Relaxed structures: In2Al2PAs3

In In2Al2PAs3, one P atom in 4 was replaced by Si or Ge. All runs used one cell of 32 atoms, in which the atoms and the lattice relaxed.

In2Al2PAs3 (Pmm2), relaxed in r2SCAN:
{"group": "Pmm2", "cell": {"a": 4.128, "b": 8.231, "c": 5.844}, "sites": [["Al", "2g", 0, 0.2566, 0.9962], ["As", "1a", 0, 0, 0.7719], ["As", "2h", 0.5, 0.254, 0.2281], ["In", "1c", 0.5, 0, 0.4964], ["In", "1d", 0.5, 0.5, 0.5119], ["P", "1b", 0, 0.5, 0.7712]]}

Si substituting for P in In2Al2PAs3 (Pmm2), 1 in 4, relaxed in r2SCAN:
{"group": "Fmm2", "cell": {"a": 16.484, "b": 16.537, "c": 11.736}, "sites": [["Al", "8d", 0.1206, 0, 0.7521], ["Al", "8d", 0.1248, 0, 0.2504], ["Al", "16e", 0.1213, 0.2498, 0.2527], ["As", "8b", 0.25, 0.25, 0.3637], ["As", "8d", 0.2481, 0, 0.8646], ["As", "16e", 0.1225, 0.1255, 0.637], ["As", "16e", 0.1242, 0.1257, 0.1349], ["In", "8c", 0, 0.1233, 0.4925], ["In", "8c", 0, 0.1247, 0.995], ["In", "16e", 0.2487, 0.1254, 0.5015], ["P", "4a", 0, 0, 0.8655], ["P", "8c", 0, 0.2493, 0.8658], ["Si", "4a", 0, 0, 0.3621]]}

Si substituting for P in In2Al2PAs3 (Pmm2), 1 in 4, relaxed in PBEsol:
{"group": "Fmm2", "cell": {"a": 16.452, "b": 16.503, "c": 11.691}, "sites": [["Al", "8d", 0.1204, 0, 0.7521], ["Al", "8d", 0.1248, 0, 0.2505], ["Al", "16e", 0.1211, 0.2498, 0.2529], ["As", "8b", 0.25, 0.25, 0.3636], ["As", "8d", 0.2481, 0, 0.8649], ["As", "16e", 0.1223, 0.1255, 0.6366], ["As", "16e", 0.1241, 0.1256, 0.1346], ["In", "8c", 0, 0.1234, 0.4922], ["In", "8c", 0, 0.1245, 0.9948], ["In", "16e", 0.2487, 0.1255, 0.5016], ["P", "4a", 0, 0, 0.8659], ["P", "8c", 0, 0.2492, 0.8666], ["Si", "4a", 0, 0, 0.3622]]}

Ge substituting for P in In2Al2PAs3 (Pmm2), 1 in 4, relaxed in r2SCAN:
{"group": "Fmm2", "cell": {"a": 16.501, "b": 16.545, "c": 11.743}, "sites": [["Al", "8d", 0.1205, 0, 0.7522], ["Al", "8d", 0.1261, 0, 0.2494], ["Al", "16e", 0.1214, 0.2498, 0.2529], ["As", "8b", 0.25, 0.25, 0.3636], ["As", "8d", 0.2478, 0, 0.8648], ["As", "16e", 0.1227, 0.1255, 0.6372], ["As", "16e", 0.1243, 0.1258, 0.1346], ["Ge", "4a", 0, 0, 0.3607], ["In", "8c", 0, 0.1243, 0.4937], ["In", "8c", 0, 0.1245, 0.995], ["In", "16e", 0.2486, 0.1256, 0.5014], ["P", "4a", 0, 0, 0.8655], ["P", "8c", 0, 0.2491, 0.8657]]}

Ge substituting for P in In2Al2PAs3 (Pmm2), 1 in 4, relaxed in PBEsol:
{"group": "Fmm2", "cell": {"a": 16.47, "b": 16.514, "c": 11.697}, "sites": [["Al", "8d", 0.1203, 0, 0.7522], ["Al", "8d", 0.1263, 0, 0.2494], ["Al", "16e", 0.1212, 0.2498, 0.2531], ["As", "8b", 0.25, 0.25, 0.3636], ["As", "8d", 0.2477, 0, 0.8652], ["As", "16e", 0.1226, 0.1255, 0.6369], ["As", "16e", 0.1242, 0.1258, 0.1343], ["Ge", "4a", 0, 0, 0.3607], ["In", "8c", 0, 0.1244, 0.9949], ["In", "8c", 0, 0.1244, 0.4934], ["In", "16e", 0.2486, 0.1257, 0.5015], ["P", "4a", 0, 0, 0.8659], ["P", "8c", 0, 0.249, 0.8665]]}
